Crystal record: YMnGa3 (P4/mmm)

The starting structure is that of YRuGa3 (Pm-3m), with Ru replaced by Mn.

VASP relaxed the atoms and the lattice in PBE, with PBE PAW potentials (Mn_pv, Ga_d, Y_sv), a 520 eV cutoff, Gaussian smearing of 0.1 eV and 4×4×4 k-points along the computed cell's own vectors. The spins are collinear and spin–orbit coupling is left out, so no moment has an orbital part. An atom's moment is the part within a sphere round it, so the atoms' moments needn't add up to the cell's. In a test, such moments on V to Ni lay typically 0.2 to 0.4 μB from measured ordered moments. In a test, a search of spin orders like the one below ended with antiparallel spins for three in four known antiferromagnets, and with parallel ones for seven in eight ferromagnets.

Computing times, on virtual CPUs of a shared Intel Xeon server
Method | k-points | Work | Runs | Total CPU time
PBE (VASP) | 4×4×4 | 1 cell of 15 atoms, relaxed | 7 | 2.8 h
A total includes any relaxation, mostly from another method's geometry, and further runs for band edges, spin states, other properties or references, whose cells and meshes can differ.

The relaxed crystal lies within 0.1 Å of the higher symmetry Pm-3m. In a test of crystals so near a higher symmetry, about one in twenty had stopped over 1 meV per atom short of its minimum. The PBE formation energy is against the pure elements, each relaxed by the same method, and has no fitted corrections. In a test on known compounds, such values lay typically 0.05 eV per atom from measured enthalpies, and over 0.18 in one case of ten. It doesn't show whether the crystal is stable against other compounds.

Property | Method and value
Net spin moment of the 15-atom cell | PBE gives 2.33 μB
Formation energy | PBE gives −0.402 eV/atom
Volume | PBE gives 17.96 Å³ per atom

In PBE the state given has antiparallel spins that don't cancel, and no gap or one of under 0.1 eV. Its spins started with sizes of 4 μB on Mn. The crystal was first relaxed from a start with parallel spins, and one other pattern of signs was then tried at that geometry. That lay 105 meV per atom of Mn below the first state, so it was relaxed in its turn and is the one given. The first had parallel spins, with a net moment of 8.72 μB for this cell. An order that wasn't tried may lie lower. The relaxation kept the symmetry of the atoms and their starting spins. Any distortions of under 0.02 Å were then averaged out. The crystal started in the space group Pm-3m and ended in P4/mmm. That change may belong to this one state at 0 K, and need not be seen in a sample.

The crystal is tetragonal (P4/mmm). Its 15-atom cell in JSON:
{"lattice_angstrom": [[6.5044, 0.0, 0.0], [0.0, 6.4352, 0.0], [0.0, 0.0, 6.4352]], "species": ["Mn", "Mn", "Mn", "Ga", "Ga", "Ga", "Ga", "Ga", "Ga", "Ga", "Ga", "Ga", "Y", "Y", "Y"], "fractional": [[0.0, 0.0, 0.5], [0.0, 0.5, 0.0], [0.5, 0.0, 0.0], [0.5, 0.5, 0.5], [0.2087, 0.2087, 0.7913], [0.2087, 0.7913, 0.2087], [0.7913, 0.2087, 0.2087], [0.7913, 0.7913, 0.7913], [0.7913, 0.7913, 0.2087], [0.7913, 0.2087, 0.7913], [0.2087, 0.7913, 0.7913], [0.2087, 0.2087, 0.2087], [0.5, 0.5, 0.0], [0.5, 0.0, 0.5], [0.0, 0.5, 0.5]]}

Spin moments in μB, in the same order of atoms:
PBE: 2.78 2.78 −2.94 0.00 −0.02 −0.02 −0.02 −0.02 −0.02 −0.02 −0.02 −0.02 −0.05 −0.05 −0.05